Relaxed structures: YSc4In3N8

In YSc4In3N8, one N atom in 16 (next to 2 In, 2 Sc and 2 Y) was replaced by C, O or P. All runs used one cell of 32 atoms, in which the atoms and the lattice relaxed.

YSc4In3N8 (C2/m), relaxed in r2SCAN:
{"group": "C2/m", "cell": {"a": 21.382, "b": 3.263, "c": 5.651, "beta": 95.35}, "sites": [["In", "2a", 0, 0, 0], ["In", "4i", 0.129, 0, 0.3768], ["N", "4i", 0.0657, 0.5, 0.1806], ["N", "4i", 0.0668, 0, 0.6973], ["N", "4i", 0.1898, 0, 0.0543], ["N", "4i", 0.1916, 0.5, 0.5705], ["Sc", "4i", 0.1271, 0.5, 0.88], ["Sc", "4i", 0.2493, 0, 0.7512], ["Y", "2d", 0, 0.5, 0.5]]}

YSc4In3N8 (C2/m), relaxed in PBEsol:
{"group": "C2/m", "cell": {"a": 21.276, "b": 3.247, "c": 5.623, "beta": 95.42}, "sites": [["In", "2a", 0, 0, 0], ["In", "4i", 0.1293, 0, 0.3772], ["N", "4i", 0.0659, 0.5, 0.1807], ["N", "4i", 0.0669, 0, 0.6973], ["N", "4i", 0.1899, 0, 0.0526], ["N", "4i", 0.1922, 0.5, 0.572], ["Sc", "4i", 0.1273, 0.5, 0.88], ["Sc", "4i", 0.2493, 0, 0.7512], ["Y", "2d", 0, 0.5, 0.5]]}

YSc4In3N8 (C2/m), relaxed in r2SCAN+D3(BJ):
{"group": "C2/m", "cell": {"a": 21.302, "b": 3.251, "c": 5.63, "beta": 95.34}, "sites": [["In", "2a", 0, 0, 0], ["In", "4i", 0.129, 0, 0.3768], ["N", "4i", 0.0657, 0.5, 0.1806], ["N", "4i", 0.0669, 0, 0.6973], ["N", "4i", 0.1898, 0, 0.0543], ["N", "4i", 0.1916, 0.5, 0.5705], ["Sc", "4i", 0.1272, 0.5, 0.8798], ["Sc", "4i", 0.2494, 0, 0.7511], ["Y", "2d", 0, 0.5, 0.5]]}

YSc4In3N8 (C2/m), relaxed in HSE06:
{"group": "C2/m", "cell": {"a": 21.319, "b": 3.253, "c": 5.634, "beta": 95.29}, "sites": [["In", "2a", 0, 0, 0], ["In", "4i", 0.129, 0, 0.3769], ["N", "4i", 0.0656, 0.5, 0.1808], ["N", "4i", 0.0667, 0, 0.6972], ["N", "4i", 0.1897, 0, 0.0546], ["N", "4i", 0.1916, 0.5, 0.5703], ["Sc", "4i", 0.127, 0.5, 0.88], ["Sc", "4i", 0.2494, 0, 0.751], ["Y", "2d", 0, 0.5, 0.5]]}

YSc4In3N8 (C2/m), relaxed in HISS:
{"group": "C2/m", "cell": {"a": 21.234, "b": 3.241, "c": 5.61, "beta": 95.21}, "sites": [["In", "2a", 0, 0, 0], ["In", "4i", 0.1288, 0, 0.3768], ["N", "4i", 0.0654, 0.5, 0.1808], ["N", "4i", 0.0667, 0, 0.6973], ["N", "4i", 0.1896, 0, 0.056], ["N", "4i", 0.1912, 0.5, 0.5691], ["Sc", "4i", 0.1269, 0.5, 0.8799], ["Sc", "4i", 0.2496, 0, 0.7507], ["Y", "2d", 0, 0.5, 0.5]]}

C substituting for N (next to 2 In, 2 Sc and 2 Y) in YSc4In3N8 (C2/m), 1 in 16, spin-polarized, relaxed in r2SCAN:
32
Lattice="-0.4918 -3.2762 5.6219 0.4919 -3.275 -5.6212 10.7347 1.6375 0.014" pbc="T T T"
Sc 5.755 -1.634 -4.197
N 9.635 -1.638 -3.922
In 3.072 -3.275 -3.459
N 6.904 -3.277 -3.197
N 4.351 -1.626 -2.397
In 8.153 -1.639 -2.114
C 1.581 -3.276 -1.688
Sc 5.476 -3.275 -1.381
Sc 5.484 0 -1.389
N 9.386 -3.301 -1.023
N 9.386 0.025 -1.023
Sc 2.816 -1.614 -0.65
Sc 2.814 -4.936 -0.649
N 6.678 -4.913 -0.289
N 6.689 -1.638 -0.296
In 10.728 -1.638 -0.025
N 4.061 -3.275 0.333
N 4.047 -0.002 0.336
Sc 7.942 -3.28 0.671
Sc 7.94 0.004 0.671
N 1.323 -4.914 1.016
N 1.323 -1.638 1.015
Sc 5.265 -1.641 1.423
N 9.152 -1.638 1.669
In 2.581 -3.275 2.127
N 6.415 -3.275 2.426
Y 10.464 -3.259 2.805
Y 10.464 -0.018 2.805
N 3.86 -1.649 3.224
In 7.645 -1.638 3.516
N 1.098 -3.276 3.919
In -0.486 -3.277 5.615

C substituting for N (next to 2 In, 2 Sc and 2 Y) in YSc4In3N8 (C2/m), 1 in 16, spin-polarized, relaxed in PBEsol:
32
Lattice="-0.4905 -3.2553 5.5949 0.4905 -3.2554 -5.595 10.6832 1.6277 0.0122" pbc="T T T"
Sc 5.726 -1.624 -4.176
N 9.587 -1.628 -3.905
In 3.051 -3.256 -3.437
N 6.86 -3.256 -3.191
N 4.341 -1.617 -2.376
In 8.112 -1.628 -2.106
C 1.578 -3.255 -1.686
Sc 5.45 -3.255 -1.376
Sc 5.459 0 -1.381
N 9.339 -3.28 -1.021
N 9.339 0.025 -1.02
Sc 2.806 -4.904 -0.645
Sc 2.807 -1.608 -0.644
N 6.644 -4.883 -0.281
N 6.653 -1.628 -0.286
In 0.007 -3.255 -0.045
N 4.045 -3.255 0.324
N 4.029 -0.001 0.328
Sc 7.899 -3.258 0.664
Sc 7.897 0.003 0.665
N 1.319 -4.881 1.008
N 1.318 -1.63 1.008
Sc 5.237 -1.631 1.417
N 9.104 -1.628 1.659
In 2.573 -3.255 2.12
N 6.373 -3.255 2.405
Y 10.411 -3.239 2.784
Y 10.412 -0.016 2.784
N 3.851 -1.638 3.219
In 7.604 -1.627 3.493
N 1.095 -3.255 3.901
In -0.485 -3.255 5.587

C substituting for N (next to 2 In, 2 Sc and 2 Y) in YSc4In3N8 (C2/m), 1 in 16, spin-polarized, relaxed in r2SCAN+D3(BJ):
32
Lattice="-0.4904 -3.2633 5.6006 0.4905 -3.2627 -5.6002 10.6943 1.6313 0.0131" pbc="T T T"
Sc 5.732 -1.628 -4.182
N 9.598 -1.631 -3.907
In 3.06 -3.263 -3.447
N 6.877 -3.264 -3.186
N 4.335 -1.621 -2.389
In 8.123 -1.632 -2.106
C 1.576 -3.264 -1.682
Sc 5.457 -3.262 -1.378
Sc 5.466 0 -1.384
N 9.351 -3.288 -1.018
N 9.351 0.024 -1.019
Sc 2.806 -4.917 -0.649
Sc 2.807 -1.608 -0.649
N 6.653 -4.895 -0.29
N 6.664 -1.632 -0.296
In 10.688 -1.632 -0.026
N 4.045 -3.263 0.33
N 4.032 -0.001 0.335
Sc 7.91 -3.267 0.668
Sc 7.908 0.004 0.669
N 1.318 -4.895 1.011
N 1.317 -1.632 1.01
Sc 5.243 -1.635 1.417
N 9.115 -1.632 1.664
In 2.571 -3.263 2.119
N 6.39 -3.262 2.416
Y 10.425 -3.246 2.793
Y 10.425 -0.017 2.793
N 3.845 -1.642 3.211
In 7.617 -1.631 3.501
N 1.095 -3.263 3.905
In -0.485 -3.264 5.593

C substituting for N (next to 2 In, 2 Sc and 2 Y) in YSc4In3N8 (C2/m), 1 in 16, spin-polarized, relaxed in HSE06:
32
Lattice="-0.486 -3.2657 5.6018 0.4861 -3.2659 -5.6019 10.7117 1.6327 0.0231" pbc="T T T"
Sc 5.739 -1.629 -4.18
N 9.612 -1.633 -3.901
In 3.074 -3.266 -3.445
N 6.887 -3.268 -3.178
N 4.336 -1.623 -2.387
In 8.133 -1.634 -2.102
C 1.569 -3.266 -1.674
Sc 5.47 -3.265 -1.371
Sc 5.478 -0.001 -1.381
N 9.365 -3.292 -1.012
N 9.366 0.026 -1.012
Sc 2.816 -4.925 -0.647
Sc 2.816 -1.608 -0.647
N 6.663 -4.899 -0.286
N 6.675 -1.633 -0.294
In 10.686 -1.633 -0.017
N 4.053 -3.265 0.338
N 4.038 -0.001 0.338
Sc 7.928 -3.27 0.677
Sc 7.925 0.004 0.678
N 1.319 -4.9 1.011
N 1.319 -1.631 1.011
Sc 5.255 -1.638 1.422
N 9.133 -1.633 1.673
In 2.576 -3.266 2.121
N 6.404 -3.264 2.426
Y 10.44 -3.248 2.806
Y 10.44 -0.018 2.805
N 3.851 -1.643 3.213
In 7.631 -1.632 3.511
N 1.097 -3.265 3.903
In -0.479 -3.266 5.593

C substituting for N (next to 2 In, 2 Sc and 2 Y) in YSc4In3N8 (C2/m), 1 in 16, spin-polarized, relaxed in HISS:
32
Lattice="-0.4998 -3.2843 5.5837 0.5109 -3.2554 -5.5659 10.6385 1.6167 -0.0244" pbc="T T T"
In 0.517 -3.256 -5.559
Sc 5.722 -1.636 -4.183
N 9.587 -1.639 -3.882
In 3.069 -3.258 -3.43
N 6.861 -3.271 -3.185
N 4.321 -1.621 -2.406
In 8.097 -1.643 -2.11
C 1.568 -3.298 -1.647
Sc 5.429 -3.278 -1.39
N 9.314 -3.31 -1.021
N 9.307 0.016 -1.032
Sc 2.796 -1.56 -0.666
Sc 2.781 -4.97 -0.639
N 6.636 -4.912 -0.298
N 6.65 -1.65 -0.315
In 10.622 -1.657 -0.041
N 3.983 -3.281 0.285
N 4.01 -0.023 0.299
Sc 7.875 -0.008 0.647
Sc 7.873 -3.288 0.652
N 1.32 -4.936 1.04
N 1.309 -1.638 1.009
Sc 5.216 -1.647 1.39
N 9.086 -1.637 1.667
In 2.55 -3.275 2.083
N 6.364 -3.286 2.388
Y 10.37 -3.251 2.76
Y 10.373 -0.04 2.762
N 3.819 -1.669 3.16
In 7.578 -1.653 3.476
N 1.082 -3.29 3.892
Sc 4.95 -3.287 4.167

O substituting for N (next to 2 In, 2 Sc and 2 Y) in YSc4In3N8 (C2/m), 1 in 16, relaxed in r2SCAN:
32
Lattice="-0.5303 -3.2548 5.6325 0.5293 -3.2548 -5.6326 10.7094 1.6291 -0.0602" pbc="T T T"
In 0.53 -3.255 -5.628
N 9.655 -1.625 -3.972
In 3.154 -3.255 -3.606
N 6.915 -3.254 -3.247
Y 10.957 -3.257 -2.866
Y 10.957 0.005 -2.866
N 4.29 -1.642 -2.459
In 8.14 -1.628 -2.159
O 1.585 -3.255 -1.71
Sc 5.479 -3.252 -1.43
Sc 5.497 0 -1.438
N 9.42 -3.234 -1.056
N 9.421 -0.019 -1.057
Sc 2.824 -4.906 -0.709
Sc 2.824 -1.604 -0.708
N 6.674 -4.886 -0.352
N 6.669 -1.626 -0.351
In 10.642 -1.625 0.015
N 4.029 -3.252 0.27
N 4.037 0.004 0.25
Sc 7.91 -3.259 0.649
Sc 7.906 0.008 0.653
N 1.308 -4.881 1.008
N 1.308 -1.628 1.009
Sc 5.241 -4.874 1.356
Sc 5.244 -1.634 1.353
N 9.12 -1.627 1.699
In 2.561 -3.254 2.093
N 6.38 -3.253 2.388
N 3.761 -1.613 3.174
In 7.605 -1.624 3.481
N 1.062 -3.254 3.924

O substituting for N (next to 2 In, 2 Sc and 2 Y) in YSc4In3N8 (C2/m), 1 in 16, relaxed in PBEsol:
32
Lattice="-0.5307 -3.2392 5.606 0.5295 -3.2378 -5.6053 10.6548 1.6213 -0.0658" pbc="T T T"
In 0.53 -3.238 -5.601
N 9.604 -1.616 -3.96
In 3.145 -3.238 -3.589
N 6.87 -3.237 -3.243
Y 10.902 -3.239 -2.857
Y 10.903 0.005 -2.857
N 4.282 -1.632 -2.44
In 8.094 -1.62 -2.156
O 1.582 -3.238 -1.703
Sc 5.452 -3.235 -1.425
Sc 5.47 0 -1.433
N 9.367 -3.218 -1.057
N 9.367 -0.018 -1.058
Sc 2.811 -4.88 -0.708
Sc 2.811 -1.597 -0.707
N 6.634 -4.862 -0.345
N 6.63 -1.618 -0.344
In 10.588 -1.617 0.012
N 4.022 0.004 0.238
N 4.015 -3.235 0.259
Sc 7.867 -3.242 0.642
Sc 7.863 0.008 0.646
N 1.305 -4.856 1.004
N 1.306 -1.62 1.004
Sc 5.212 -4.85 1.346
Sc 5.216 -1.626 1.343
N 9.068 -1.619 1.686
In 2.552 -3.238 2.085
N 6.334 -3.237 2.366
N 3.752 -1.607 3.167
In 7.56 -1.617 3.459
N 1.057 -3.238 3.906

O substituting for N (next to 2 In, 2 Sc and 2 Y) in YSc4In3N8 (C2/m), 1 in 16, relaxed in r2SCAN+D3(BJ):
32
Lattice="-0.5275 -3.2426 5.6108 0.5268 -3.2427 -5.6109 10.6674 1.6226 -0.0588" pbc="T T T"
In 0.527 -3.243 -5.606
N 9.615 -1.62 -3.956
In 3.14 -3.243 -3.591
N 6.888 -3.242 -3.234
Y 10.914 -3.245 -2.854
Y 10.914 0.005 -2.854
N 4.274 -1.635 -2.449
In 8.108 -1.622 -2.151
O 1.581 -3.242 -1.703
Sc 5.459 -3.24 -1.425
Sc 5.476 -0.001 -1.433
N 9.384 -3.222 -1.051
N 9.384 -0.02 -1.052
Sc 2.815 -4.887 -0.706
Sc 2.815 -1.599 -0.705
N 6.648 -4.867 -0.351
N 6.643 -1.62 -0.349
In 10.602 -1.62 0.016
N 4.013 -3.241 0.27
N 4.022 0.003 0.251
Sc 7.876 -3.247 0.648
Sc 7.872 0.007 0.652
N 1.303 -4.863 1.004
N 1.303 -1.622 1.005
Sc 5.222 -1.628 1.349
Sc 5.219 -4.857 1.352
N 9.083 -1.621 1.693
In 2.551 -3.242 2.086
N 6.356 -3.241 2.379
N 3.746 -1.608 3.163
In 7.577 -1.618 3.468
N 1.059 -3.242 3.909

O substituting for N (next to 2 In, 2 Sc and 2 Y) in YSc4In3N8 (C2/m), 1 in 16, relaxed in HSE06:
32
Lattice="-0.5257 -3.245 5.6166 0.525 -3.2452 -5.6167 10.6745 1.6237 -0.0548" pbc="T T T"
In 0.525 -3.246 -5.612
N 9.621 -1.621 -3.956
In 3.145 -3.245 -3.596
N 6.892 -3.244 -3.233
Y 10.919 -3.248 -2.853
Y 10.919 0.005 -2.853
N 4.274 -1.637 -2.453
In 8.114 -1.624 -2.15
O 1.582 -3.245 -1.703
Sc 5.464 -3.243 -1.423
Sc 5.481 -0.001 -1.429
N 9.392 -3.224 -1.049
N 9.391 -0.019 -1.05
Sc 2.809 -4.89 -0.707
Sc 2.809 -1.6 -0.707
N 6.65 -4.87 -0.351
N 6.646 -1.62 -0.349
In 10.605 -1.621 0.024
N 4.016 -3.244 0.273
N 4.026 0.002 0.253
Sc 7.89 -3.251 0.653
Sc 7.885 0.007 0.658
N 1.303 -4.867 1.007
N 1.303 -1.624 1.007
Sc 5.226 -1.63 1.35
Sc 5.223 -4.859 1.353
N 9.09 -1.623 1.698
In 2.553 -3.245 2.09
N 6.361 -3.244 2.386
N 3.749 -1.608 3.165
In 7.582 -1.62 3.474
N 1.06 -3.245 3.915

P substituting for N (next to 2 In, 2 Sc and 2 Y) in YSc4In3N8 (C2/m), 1 in 16, relaxed in r2SCAN:
32
Lattice="-0.4858 -3.3145 5.6838 0.4854 -3.3158 -5.6846 10.8202 1.6582 0.0339" pbc="T T T"
N 9.699 -1.657 -3.968
In 3.176 -3.317 -3.595
N 6.964 -3.317 -3.22
N 4.416 -1.638 -2.409
In 8.21 -1.664 -2.132
P 1.617 -3.315 -1.693
Sc 5.484 -3.311 -1.389
N 9.438 -3.35 -1.031
N 9.434 0.037 -1.031
Sc 2.884 -5.085 -0.57
Sc 2.884 -1.547 -0.568
N 6.73 -4.971 -0.27
N 6.748 -1.658 -0.289
In 10.681 -1.654 0.046
N 4.131 -3.314 0.385
N 4.134 -0.001 0.354
Sc 7.977 -3.331 0.655
Sc 7.966 0.017 0.67
N 1.343 -4.98 1.038
N 1.343 -1.651 1.038
Sc 5.332 -4.947 1.467
Sc 5.341 -1.682 1.466
N 9.176 -1.657 1.687
In 2.585 -3.315 2.162
N 6.487 -3.313 2.468
Y 10.476 -3.25 2.784
Y 10.482 -0.064 2.782
N 3.933 -1.676 3.273
In 7.682 -1.65 3.592
N 1.125 -3.314 3.981
Sc 5.056 -3.32 4.264
In -0.454 -3.315 5.664

P substituting for N (next to 2 In, 2 Sc and 2 Y) in YSc4In3N8 (C2/m), 1 in 16, relaxed in PBEsol:
32
Lattice="-0.4874 -3.2968 5.6523 0.4871 -3.298 -5.6531 10.7647 1.6492 0.0259" pbc="T T T"
Sc 5.791 -1.624 -4.196
N 9.649 -1.649 -3.953
In 3.171 -3.3 -3.579
N 6.918 -3.299 -3.213
N 4.402 -1.632 -2.39
In 8.167 -1.655 -2.128
P 1.616 -3.297 -1.687
Sc 5.459 -3.293 -1.384
N 9.389 -3.335 -1.032
N 9.384 0.039 -1.032
Sc 2.876 -5.057 -0.568
Sc 2.876 -1.539 -0.566
N 6.69 -4.944 -0.263
N 6.709 -1.65 -0.284
In 10.626 -1.646 0.041
N 4.121 -0.001 0.34
N 4.111 -3.296 0.373
Sc 7.934 -3.313 0.646
Sc 7.922 0.018 0.66
N 1.337 -4.95 1.027
N 1.336 -1.645 1.028
Sc 5.312 -1.673 1.453
N 9.119 -1.648 1.676
In 2.573 -3.297 2.15
N 6.44 -3.296 2.443
Y 10.419 -3.233 2.762
Y 10.425 -0.064 2.76
N 3.918 -1.665 3.26
In 7.634 -1.641 3.564
N 1.12 -3.296 3.956
Sc 5.03 -3.302 4.238
In -0.453 -3.297 5.634

P substituting for N (next to 2 In, 2 Sc and 2 Y) in YSc4In3N8 (C2/m), 1 in 16, relaxed in r2SCAN+D3(BJ):
32
Lattice="-0.4848 -3.301 5.6627 0.4844 -3.3021 -5.6634 10.7781 1.6514 0.032" pbc="T T T"
N 9.661 -1.65 -3.955
In 3.165 -3.303 -3.581
N 6.935 -3.303 -3.21
N 4.399 -1.633 -2.401
In 8.179 -1.656 -2.126
P 1.613 -3.301 -1.688
Sc 5.465 -3.297 -1.385
N 9.403 -3.337 -1.027
N 9.4 0.038 -1.026
Sc 2.873 -5.063 -0.57
Sc 2.873 -1.542 -0.567
N 6.703 -4.95 -0.27
N 6.721 -1.651 -0.29
In 10.641 -1.647 0.046
N 4.115 -3.3 0.381
N 4.119 -0.001 0.351
Sc 7.945 -3.317 0.653
Sc 7.933 0.017 0.668
N 1.338 -4.96 1.034
N 1.337 -1.644 1.034
Sc 5.308 -4.927 1.46
Sc 5.318 -1.675 1.458
N 9.136 -1.65 1.683
In 2.575 -3.302 2.153
N 6.459 -3.3 2.457
Y 10.437 -3.237 2.773
Y 10.442 -0.063 2.771
N 3.917 -1.668 3.26
In 7.65 -1.643 3.575
N 1.12 -3.3 3.968
Sc 5.037 -3.307 4.247
In -0.454 -3.301 5.645

P substituting for N (next to 2 In, 2 Sc and 2 Y) in YSc4In3N8 (C2/m), 1 in 16, relaxed in HISS:
32
Lattice="-0.4767 -3.2933 5.6429 0.4763 -3.2947 -5.6437 10.7458 1.6477 0.0447" pbc="T T T"
Sc 5.769 -1.622 -4.178
N 9.632 -1.646 -3.93
In 3.143 -3.296 -3.565
N 6.924 -3.296 -3.182
N 4.373 -1.626 -2.396
In 8.157 -1.653 -2.107
P 1.597 -3.294 -1.679
Sc 5.452 -3.29 -1.376
N 9.375 -3.331 -1.017
N 9.373 0.04 -1.018
Sc 2.862 -5.052 -0.566
Sc 2.862 -1.538 -0.563
N 6.688 -4.939 -0.273
N 6.705 -1.648 -0.291
In 10.601 -1.643 0.055
N 4.095 -3.292 0.394
N 4.096 -0.001 0.366
Sc 7.93 -3.31 0.663
Sc 7.919 0.018 0.676
N 1.329 -4.951 1.035
N 1.328 -1.637 1.035
Sc 5.302 -1.671 1.464
N 9.122 -1.646 1.682
In 2.563 -3.294 2.146
N 6.456 -3.292 2.465
Y 10.41 -3.227 2.777
Y 10.415 -0.065 2.775
N 3.898 -1.668 3.246
In 7.638 -1.639 3.577
N 1.115 -3.293 3.954
Sc 5.033 -3.299 4.237
In -0.444 -3.294 5.626
